Computed properties of FeIr4Al3 (P4/mmm)

The starting structure is a calculated one from the Alexandria database (agm005994448).

r2SCAN: meta-GGA DFT (our DFT code), gave the structure
HSE06: hybrid DFT (our DFT code), relaxed for itself
PBEsol: plane-wave DFT (our DFT code), relaxed for itself
r2SCAN+SOC: meta-GGA DFT (VASP), at the r2SCAN geometry

Computing times, on virtual CPUs of a shared AMD EPYC server
Method | k-points | One run
r2SCAN (our DFT code) | 8×8×6 | 86 s on 1 CPU
r2SCAN (VASP) | 8×8×6 | not given
PBEsol (our DFT code) | 8×8×6 | 48 s on 1 CPU
r2SCAN+SOC (VASP) | 8×8×6 | not given
r2SCAN+rVV10 (our DFT code) | 8×8×6 | 45 s on 1 CPU
HSE06 (our DFT code) | 7×7×5 | 40 s on 6 CPUs
PBEsol+DMFT (w2dynamics) | 10×10×8 | not given
One run is the wall time to compute the 8-atom cell from scratch, at fixed geometry with those k-points, plus any analysis of its bands, orbitals and charges, which differs between methods. DMFT's k-points and times are for primitive cells, which can have fewer atoms, and one run covers its bands and all the iterations of its loop.

HSE06 tends to make a metal's bands too wide and its moments too large, so a GGA is often nearer to measurement. The density of states is a broadened average over interpolated bands, and can be 20% or more from the value at the Fermi level itself. Bulk FeIr4Al3 was computed with parallel spins. At its relaxed geometry under PBEsol, the lower of two antiparallel starts ends about 30 meV per magnetic atom higher, and no other order was tried.

Property | r2SCAN | HSE06 | PBEsol | r2SCAN+SOC
Formation energy (eV/atom) | −0.822 | −0.984 | −0.676 | n/a
Spin moment per atom (μB) | 0.57 | 0.63 | 0.54 | 0.56
Volume per atom (Å³) | 13.47 | 13.40 | 13.32 | n/a
Bulk modulus (GPa) | 252 | 253 | 250 | n/a
Density of states at E_F (states/eV per atom) | 0.45 | 0.17 | 0.65 | 0.36
Shear modulus (GPa) | 113 | 118 | 117 | n/a
Debye temperature from elasticity (K) | 397 | 406 | 403 | n/a

It has no band gap in r2SCAN, and the states at the Fermi level are mainly Ir d and Fe d. It has none in HSE06 either. r2SCAN-L in the program VASP has no result, as it failed a test of convergence. Dynamical mean-field theory (PBEsol+DMFT in w2dynamics; U = 6.6 eV and J = 0.82 eV on Fe d) describes the paramagnet at 600 K. Such results depend on U and J. The paramagnet is a bad metal, in which d electrons of Fe scatter too strongly to form quasiparticles, so it has no mass enhancement. It has unscreened d moments of up to 2.9 μB.

At 0 K, PBEsol finds no imaginary vibration at the zone centre.

The crystal is tetragonal (P4/mmm). Its primitive cell in fractional coordinates:
a, b, c = 4.245, 4.245, 5.979 Å; α, β, γ = 90°, 90°, 90°
Al 0 0 0.5
Al 0.5 0.5 0
Al 0.5 0.5 0.5
Fe 0 0 0
Ir 0 0.5 0.2511
Ir 0 0.5 0.7489
Ir 0.5 0 0.2511
Ir 0.5 0 0.7489